Relaxed structures: Ag3PSe4

In Ag3PSe4, one P atom in 4 was replaced by C or Cu. All runs used one cell of 32 atoms, in which the atoms and the lattice relaxed.

Ag3PSe4 (Pmn21), relaxed in r2SCAN+D3(BJ)-ATM:
{"group": "Pmn2_1", "cell": {"a": 7.892, "b": 7.321, "c": 6.616}, "sites": [["Ag", "2a", 0, 0.1624, 0.0545], ["Ag", "4b", 0.2018, 0.2777, 0.4308], ["P", "2a", 0, 0.7962, 0.4602], ["Se", "2a", 0, 0.061, 0.6261], ["Se", "2a", 0, 0.8105, 0.1247], ["Se", "4b", 0.2263, 0.6343, 0.5551]]}

C substituting for P in Ag3PSe4 (Pmn21), 1 in 4, relaxed in r2SCAN:
32
Lattice="0 -7.3083 6.6264 0 7.2752 6.5906 -7.8648 0.0165 -6.6085" pbc="T T T"
Ag -6.298 -1.955 -2.864
Se -3.94 0.479 -0.791
Se -5.697 -2.692 -0.365
Se -5.743 4.678 -0.387
P -3.938 -1.485 0.278
Ag -5.645 2.049 0.364
Ag -5.568 -5.342 0.586
Ag -2.297 1.949 0.568
Se -3.965 -1.401 2.508
Se -3.9 5.89 2.49
Se 0 -0.279 2.587
Se -1.789 -4.626 2.908
Se -6.076 2.665 2.89
Ag -3.987 -6.083 3.018
Se -6.259 -4.77 3.021
Ag -3.877 1.209 3
Se -1.606 2.521 3.003
C 0 1.462 3.558
Ag -6.343 -2.163 3.69
Ag -1.566 -1.971 3.744
Ag -1.522 5.129 3.672
Se 0 1.351 5.556
Se 0 -5.851 5.778
Se -3.925 0.463 5.817
Se -2.168 -2.708 6.244
Ag 0 -1.18 6.173
Se -2.122 4.662 6.222
Ag 0 6.19 6.372
P -3.926 -1.502 6.887
Ag -2.219 2.032 6.972
Se 0 -0.474 9.043
P 0 1.47 10.136

C substituting for P in Ag3PSe4 (Pmn21), 1 in 4, relaxed in PBEsol:
32
Lattice="0 -7.2364 6.4942 0 7.2002 6.4553 -7.7417 0.0181 -6.4747" pbc="T T T"
Ag -6.215 -1.942 -2.813
Se -3.865 0.485 -0.838
Se -5.667 4.585 -0.368
Se -5.646 -2.675 -0.342
P -3.877 -1.463 0.289
Ag -5.502 2.013 0.372
Ag -5.455 -5.252 0.543
Ag -2.287 1.966 0.524
Se -3.903 -1.371 2.535
Se 0 -0.275 2.505
Se -3.839 5.847 2.516
Se -5.961 2.665 2.843
Ag -3.913 -6.006 2.909
Se -1.781 -4.554 2.863
Ag -3.828 1.213 2.89
Se -1.6 2.51 2.947
Se -6.142 -4.709 2.966
C 0 1.446 3.5
Ag -6.252 -2.139 3.622
Ag -1.49 5.08 3.602
Ag -1.527 -1.96 3.662
Se 0 1.351 5.497
Se -3.877 0.467 5.636
Se 0 -5.831 5.743
Ag 0 -1.157 6.043
Se -2.095 -2.693 6.132
Se -2.075 4.567 6.106
Ag 0 6.074 6.142
P -3.865 -1.481 6.764
Ag -2.24 1.995 6.847
Se 0 -0.499 8.81
P 0 1.436 9.949

C substituting for P in Ag3PSe4 (Pmn21), 1 in 4, relaxed in r2SCAN+D3(BJ)-ATM:
32
Lattice="0 -7.2861 6.5679 0 7.2532 6.5324 -7.8073 0.0165 -6.5501" pbc="T T T"
Ag -6.266 -1.939 -2.843
Se -3.904 0.452 -0.812
Se -5.67 -2.696 -0.354
Se -5.703 4.634 -0.374
P -3.909 -1.498 0.279
Ag -5.571 2.016 0.374
Ag -5.506 -5.32 0.568
Ag -2.302 1.949 0.55
Se -3.936 -1.394 2.504
Se 0 -0.256 2.545
Se -3.871 5.876 2.486
Se -1.781 -4.592 2.892
Se -6.026 2.677 2.875
Ag -3.954 -6.057 2.977
Se -6.205 -4.738 2.996
Ag -3.854 1.213 2.96
Se -1.602 2.532 2.978
C 0 1.473 3.528
Ag -1.502 5.127 3.642
Ag -6.306 -2.143 3.66
Ag -1.541 -1.955 3.707
Se 0 1.363 5.521
Se 0 -5.845 5.747
Se -3.903 0.436 5.738
Ag 0 -1.16 6.128
Se -2.137 -2.712 6.197
Se -2.104 4.617 6.176
Ag 0 6.151 6.287
P -3.898 -1.514 6.829
Ag -2.237 2 6.924
Se 0 -0.454 8.946
P 0 1.478 10.053

Cu substituting for P in Ag3PSe4 (Pmn21), 1 in 4, relaxed in r2SCAN:
32
Lattice="0 -7.0869 6.6528 0 7.2153 6.7936 -7.9945 -0.0642 -6.7232" pbc="T T T"
Ag -6.47 -1.888 -2.853
Se -4.013 0.595 -0.836
Se -5.671 4.507 -0.479
Se -5.921 -2.448 -0.361
P -4.015 -1.391 0.181
Ag -5.699 -5.155 0.468
Ag -2.296 1.997 0.539
Ag -5.698 1.914 0.619
Se 0 -0.526 2.303
Se -3.914 -1.384 2.427
Se -4.081 5.767 2.497
Ag -3.938 -5.977 2.949
Se -6.16 -4.698 2.951
Se -1.781 -4.514 3.012
Ag -4.056 1.174 3.02
Se -1.835 2.453 3.021
Se -6.213 2.637 3.083
Ag -6.225 -2.139 3.601
Ag -1.769 5.012 3.671
Ag -1.524 -1.823 3.87
Cu 0 1.171 3.859
Se 0 -5.85 5.847
Se -3.982 0.66 5.887
Se 0 1.945 6.028
Se -2.324 4.571 6.244
Ag 0 -0.621 6.254
Se -2.073 -2.384 6.363
Ag 0 5.801 6.49
P -3.979 -1.327 6.904
Ag -2.297 1.978 7.342
Se 0 -0.444 9.308
P 0 1.484 10.423

Cu substituting for P in Ag3PSe4 (Pmn21), 1 in 4, relaxed in PBEsol:
32
Lattice="0 -7.0715 6.5225 0 7.1583 6.6164 -7.8109 -0.0434 -6.5694" pbc="T T T"
Ag -6.311 -1.881 -2.778
Se -3.935 0.588 -0.879
Se -5.558 4.435 -0.492
Se -5.823 -2.462 -0.308
P -3.918 -1.379 0.214
Ag -5.519 -5.116 0.443
Ag -2.292 1.999 0.49
Ag -5.503 1.941 0.609
Se 0 -0.606 2.194
Se -3.854 -1.353 2.477
Se -3.957 5.762 2.524
Ag -3.915 -5.911 2.869
Se -6.11 -4.656 2.873
Ag -3.896 1.204 2.916
Se -1.7 2.459 2.92
Se -1.793 -4.466 3
Se -6.018 2.649 3.047
Ag -6.205 -2.131 3.539
Ag -1.606 4.984 3.586
Ag -1.5 -1.838 3.791
Cu 0 1.025 3.804
Se -3.876 0.632 5.691
Se 0 -5.87 5.812
Se 0 1.904 5.935
Ag 0 -0.645 6.064
Se -2.253 4.478 6.078
Ag 0 5.735 6.189
Se -1.988 -2.418 6.261
P -3.893 -1.336 6.784
Ag -2.307 1.985 7.178
Se 0 -0.436 8.989
P 0 1.461 10.191

Cu substituting for P in Ag3PSe4 (Pmn21), 1 in 4, relaxed in r2SCAN+D3(BJ)-ATM:
32
Lattice="0 -7.0683 6.5987 0 7.1801 6.721 -7.9279 -0.0559 -6.6599" pbc="T T T"
Ag -6.417 -1.848 -2.83
Se -3.975 0.571 -0.844
Se -5.604 4.447 -0.475
Se -5.901 -2.446 -0.344
P -3.993 -1.401 0.192
Ag -5.644 -5.133 0.464
Ag -2.284 1.991 0.525
Ag -5.642 1.878 0.624
Se 0 -0.522 2.235
Se -3.903 -1.389 2.435
Se -4.025 5.735 2.496
Ag -3.917 -5.952 2.93
Se -6.124 -4.667 2.933
Se -1.781 -4.47 3.006
Ag -4.011 1.172 2.991
Se -1.804 2.458 2.994
Se -6.147 2.654 3.067
Ag -6.248 -2.111 3.597
Ag -1.68 5.013 3.658
Ag -1.511 -1.792 3.83
Cu 0 1.133 3.822
Se 0 -5.871 5.81
Se -3.953 0.627 5.816
Se 0 1.964 5.964
Ag 0 -0.595 6.186
Se -2.324 4.503 6.185
Se -2.027 -2.39 6.316
Ag 0 5.718 6.34
P -3.935 -1.345 6.852
Ag -2.286 1.934 7.284
Se 0 -0.409 9.168
P 0 1.496 10.324
